Computed properties of Cu2ZnGa2Se2S3 (Cm)

Cu2ZnGa2Se2S3 was derived from Cu2ZnIn2S5 (Cm) by replacing In by Ga, then replacing 40% of the S by Se in an ordered pattern.

VASP relaxed the cell in r2SCAN, with PBE PAW potentials (S, Cu, Zn, Ga_d, Se), a 500 eV cutoff, Gaussian smearing of 0.02 eV. That geometry also served for the hybrid HSE06 (VASP). A copy was also relaxed with PBEsol (VASP).

Computing times, on virtual CPUs of a shared Intel Xeon server
Method | k-points | One run
r2SCAN (VASP) | 7×5×7 | 3.5 min on 12 CPUs
PBEsol (VASP) | 7×5×7 | 4.9 min on 2 CPUs
HSE06 (VASP) | 4×3×4 | 11 min on 16 CPUs
One run is the wall time to compute the 10-atom cell from scratch, at fixed geometry with those k-points, plus any analysis of its bands, orbitals and charges, which differs between methods.

The formation energy's elemental references include the S8 molecule. Optical values are for the mean permittivity over polarisations, from direct transitions, broadened by 0.1 eV or more, and lack excitons, local fields and phonons. They have a k-mesh of their own (10×8×10), which can leave them a few per cent off. For HSE06 they come from the transitions of r2SCAN, all moved by the difference between the direct gaps, which can jump by a few tenths of an eV where that gap changes its k-point or its bands. The onset of absorption is not the band gap. In tests on known crystals, it was typically 23% too low in PBEsol and 8% too low in r2SCAN, but 9% too high with the hybrid HSE06.

Method | Band gap (eV) | Formation energy (eV/atom) | Volume per atom (Å³) | Onset of strong absorption (10 per μm), in eV
r2SCAN | 0.55 | −0.695 | 20.03 | 2.36
HSE06 | 1.32 | n/a | n/a | 2.85
PBEsol | 0.17 | −0.574 | 19.72 | 1.98

In r2SCAN the gap is nearly direct; the valence edge is mainly Cu d and Se p.

Its r2SCAN energy of mixing from Cu2ZnGa2S5 and Cu2ZnGa2Se5 in the Cm structure is +7 meV/atom.

data_Cu2ZnGa2Se2S3
_symmetry_space_group_name_H-M 'Cm'
_symmetry_Int_Tables_number 8
_cell_length_a 19.899
_cell_length_b 3.824
_cell_length_c 5.475
_cell_angle_alpha 90
_cell_angle_beta 105.92
_cell_angle_gamma 90
loop_
_atom_site_label
_atom_site_fract_x
_atom_site_fract_y
_atom_site_fract_z
S1 0.1016 0 0.3564
Se1 0.2979 0 0.55
Se2 0.504 0 0.7682
S2 0.6997 0 0.9588
S3 0.8997 0 0.1506
Cu1 0.0013 0 0.0318
Cu2 0.193 0 0.181
Zn1 0.4059 0 0.4011
Ga1 0.6029 0 0.6039
Ga2 0.7992 0 0.8257